Crystal record: In2ClI (Amm2)

The starting structure is that of InI (Cmcm), with half of the I replaced by Cl in one ordered arrangement.

Method
Structure relaxed by rev-vdW-DF2 in the program VASP. Also run on that structure: the hybrid HSE06@PBE (GPAW), r2SCAN (GPAW) and all-electron WC (FLEUR).

Computing times, on virtual CPUs of a shared server
Method | k-points | One run
rev-vdW-DF2 (VASP) | 8×8×8 | not given
WC (FLEUR) | 8×8×8 | not given
r2SCAN (GPAW) | 8×8×8 | 5.7 min on 4 CPUs
HSE06@PBE (GPAW) | 4×5×5 | 6 min on 2 CPUs
One run is the wall time to compute the 4-atom cell from scratch, at fixed geometry with those k-points, plus any analysis of its bands, orbitals and charges, which differs between methods.

A machine-learned potential finds that this structure, once disturbed, distorts and gains at least 13 meV per atom. The HSE06@PBE k-mesh misses a band edge, which was reached by a step of 0.55 eV along the rev-vdW-DF2 bands. Spin-orbit coupling is left out of the properties listed below, though the crystal holds I. The formation energy's elemental references include the I2 molecule.

Structure
data_In2ClI
_symmetry_space_group_name_H-M 'Amm2'
_symmetry_Int_Tables_number 38
_cell_length_a 4.687
_cell_length_b 4.675
_cell_length_c 12.298
_cell_angle_alpha 90
_cell_angle_beta 90
_cell_angle_gamma 90
loop_
_atom_site_label
_atom_site_fract_x
_atom_site_fract_y
_atom_site_fract_z
Cl1 0 0 0.154
In1 0 0 0.3851
In2 0.5 0 0.6006
I1 0.5 0 0.8603

Properties
Property | Method and value
Band gap (eV) | rev-vdW-DF2 gives 1.02, HSE06@PBE gives 1.39, r2SCAN gives 1.21, WC gives 0.93
Formation energy (eV/atom) | rev-vdW-DF2 gives −0.809
Volume per atom (Å³) | rev-vdW-DF2 gives 33.68
Harmonic-mean electron mass (m_e) | WC gives 0.256
Harmonic-mean hole mass (m_e) | WC gives 0.31

In rev-vdW-DF2 the gap is indirect; the valence edge is mainly In s and I p; the conduction edge is mainly In p.